Computed properties of Rh2AgCu3 (P4/mmm)

Rh2AgCu3 was derived from Rh2AgZn3 (P4/mmm) by replacing Zn by Cu.

How was it computed?
r2SCAN: meta-GGA DFT (our DFT code), gave the structure
HSE06: hybrid DFT (our DFT code), relaxed for itself
PBEsol: plane-wave DFT (our DFT code), relaxed for itself

Computing times, on virtual CPUs of a shared AMD EPYC server
Method | k-points | One run
r2SCAN (our DFT code) | 12×12×4 | 1.7 min on 1 CPU
PBEsol (our DFT code) | 12×12×4 | 66 s on 1 CPU
r2SCAN+SOC (VASP) | 12×12×4 | not given
HSE06 (our DFT code) | 10×10×3 | 2.4 min on 8 CPUs
One run is the wall time to compute the 6-atom cell from scratch, at fixed geometry with those k-points, plus any analysis of its bands, orbitals and charges, which differs between methods.

The cell's proportions changed by 38% as it relaxed. r2SCAN tends to overstate a metal's moments. The plasma energy is the unscreened one, from the bands' slopes on the Fermi surface, which was sampled on a fine grid of its own, and not on the k-mesh. It is not the plasmon's energy, which is shifted by transitions between bands. Among metals that have been measured, Drude fits to optical data mostly come within 10% of such values for simple and noble metals. They are up to about 40% lower for transition metals and their compounds, and lower still for strongly correlated ones. The mean over directions is a root mean square. HSE06 tends to make a metal's bands too wide and its moments too large, so a GGA is often nearer to measurement. The spins were started parallel, and another order may lie lower.

Where are the atoms?
The crystal is tetragonal (P4/mmm). Its primitive cell in POSCAR format:
Rh2AgCu3
1.0
2.7122 0 0
0 2.7122 0
0 0 10.8661
Cu Rh Ag
3 2 1
Direct
0.5 0.5 0.5
0.5 0.5 0.1777
0.5 0.5 0.8223
0 0 0.3385
0 0 0.6615
0 0 0

What does the calculation predict?
Property | r2SCAN | HSE06 | PBEsol
Formation energy (eV/atom) | 0.114 | n/a | 0.133
Spin moment per atom (μB) | 0.27 | 0.40 | 0.13
Volume per atom (Å³) | 13.32 | n/a | 13.05
Drude plasma energy (mean over directions), in eV | 6.03 | n/a | 5.52

It has no band gap in r2SCAN, and the states at the Fermi level are mainly Rh d. It has none in HSE06 either.

What is known of its stability?
At 0 K, PBEsol finds no imaginary vibration at the zone centre. In r2SCAN it is unstable against its elements.